Computed properties of CsLiHfF6 (P312)

This crystal was built from CsLiTiF6 (P312) by replacing Ti by Hf.

Method
We optimised the atoms and lattice with plane-wave r2SCAN in our DFT code, keeping the symmetry. We then ran the hybrid HSE06 (VASP) on the result. For comparison we relaxed it with PBEsol (our DFT code) and the machine-learned potential SevenNet-0.

Computing times, on virtual CPUs of a shared AMD EPYC server
Method | k-points | One run
r2SCAN (our DFT code) | 5×5×4 | 34 s on 1 CPU
PBEsol (our DFT code) | 5×5×4 | 22 s on 1 CPU
MS2 (GPAW) | 5×5×4 | not given
MVS (VASP) | 5×5×4 | not given
DSH (VASP) | 3×3×2 | not given
HSE06 (VASP) | 3×3×2 | not given
HSE06+BSE (VASP) | 4×4×3 | not given
SevenNet-0 | n/a | under 1 s on 1 CPU
One run is the wall time to compute the 9-atom cell from scratch, at fixed geometry with those k-points, plus any analysis of its bands, orbitals and charges, which differs between methods. One run of DSH (VASP) leaves out the run for its permittivity. The time of a method with +BSE in its name includes its semilocal bands and screening, but not the run whose gap it borrows.

Structure
The crystal is trigonal (P312). Its primitive cell in fractional coordinates:
a, b, c = 5.431, 5.431, 6.525 Å; α, β, γ = 90°, 90°, 120°
Li 0.3333 0.6667 0.5
F 0.3937 0.0062 0.3255
F 0.9938 0.3875 0.3255
F 0.6125 0.6063 0.3255
F 0.9938 0.6063 0.6745
F 0.6125 0.0062 0.6745
F 0.3937 0.3875 0.6745
Hf 0.6667 0.3333 0.5
Cs 0 0 0

Cs has 6 F at 3.00 Å; Li has 6 F at 2.05 Å; Hf has 6 F at 2.00 Å.

Stability
At 0 K, r2SCAN finds no imaginary vibration at the zone centre.

Properties
Property | r2SCAN | HSE06 | PBEsol | SevenNet-0
Band gap (eV) | 7.92 | 9.14 | 7.17 | n/a
Formation energy (eV/atom) | −3.684 | n/a | −3.436 | −3.450
Volume per atom (Å³) | 18.52 | n/a | 18.47 | 19.32
Mean static permittivity | 5.8 | n/a | 6.3 | n/a
Bulk modulus (GPa) | n/a | n/a | 24 | 21
Harmonic-mean electron mass (m_e) | 0.600 | n/a | 0.583 | n/a

In r2SCAN the gap is direct; the valence edge is mainly F p. The hybrid DSH in the program VASP disagrees on the band gap, giving 13.17 eV. LDA in the program Quantum ESPRESSO disagrees on the volume per atom, giving 16.98 Å³. Excitons were added by the Bethe-Salpeter equation (HSE06+BSE, in VASP), on PBEsol bands moved rigidly to the gap of HSE06. In tests, such excitons' binding energies lay up to 35% above those of published calculations. The ions are held still. In a polar crystal their screening weakens the real binding, at times severalfold if it is well under 1 eV. The equation's k-mesh and limited bands can put its refractive index 5% off, or 10% near the absorption edge. HSE06's gap is often 1 to 3 eV too narrow in a wide-gap crystal, and about 1 eV in a thin film, which puts the excitons too low by as much, and an index up to 15% too high. In HSE06+BSE, the lowest direct exciton's binding energy is 3.12 eV, the lowest bright exciton's energy is 6.41 eV and the mean refractive index at 589 nm is 1.51. The binding energy counts from the smallest direct gap, and that exciton is dark or weak.